Computed properties of Sc2GeS4 (Fd-3m)

Sc2GeS4 was derived from Sc2GeSe4 (Fd-3m) by replacing Se by S.

How was it computed?
r2SCAN: meta-GGA DFT (VASP), gave the structure
HSE06: hybrid DFT (VASP), relaxed for itself
PBEsol: plane-wave DFT (VASP), relaxed for itself

Computing times, on virtual CPUs of a shared Intel Xeon server
Method | k-points | One run
r2SCAN (VASP) | 4×4×4 | 4 min on 2 CPUs
PBEsol (VASP) | 4×4×4 | 2.8 min on 1 CPU
mBJ (VASP) | 4×4×4 | 28 min on 1 CPU
PBE0 (VASP) | 2×2×2 | 5.6 min on 6 CPUs
HSE06 (VASP) | 2×2×2 | 4.4 min on 16 CPUs
One run is the wall time to compute the 14-atom cell from scratch, at fixed geometry with those k-points, plus any analysis of its bands, orbitals and charges, which differs between methods. Semilocal runs correct the energies, forces and stresses of HSE06 (VASP) for a coarse k-mesh, and a single run's time leaves them out.

The formation energy's elemental references include the S8 molecule. The HSE06 k-mesh is coarse, which can put its gap about 0.05 eV off.

Where are the atoms?
Cubic, Fd-3m (No. 227, origin choice 1), with a = 10.803 Å
Sc 16c (0.1250, 0.1250, 0.1250)
Ge 8b (0, 0, 1/2)
S 32e (0.1353, 0.1353, 0.3647)

Sc has 6 S at 2.59 Å; Ge has 4 S at 2.53 Å.

What does the calculation predict?
Band gap (eV): r2SCAN gives 0.90, HSE06 gives 1.51, PBEsol gives 0.54
Formation energy (eV/atom): r2SCAN gives −1.583, HSE06 gives −1.522, PBEsol gives −1.427
Volume per atom (Å³): r2SCAN gives 22.51, HSE06 gives 22.68, PBEsol gives 21.76
Bulk modulus (GPa): r2SCAN gives 63, PBEsol gives 61
Harmonic-mean electron mass (m_e): r2SCAN gives 0.643, HSE06 gives 0.599, PBEsol gives 0.579
Harmonic-mean hole mass (m_e): r2SCAN gives 0.44, HSE06 gives 0.46, PBEsol gives 0.37

In r2SCAN the gap is indirect; the valence edge is mainly S p and Ge s; the conduction edge is mainly Sc d. PBE0 typically makes a semiconductor's gap 0.5 eV too wide. The hybrid PBE0 in the program VASP disagrees on the band gap, giving 2.04 eV.

What is known of its stability?
At 0 K, PBEsol finds no imaginary vibration at the zone centre, though the machine-learned potential SevenNet-0 finds it unstable against strain.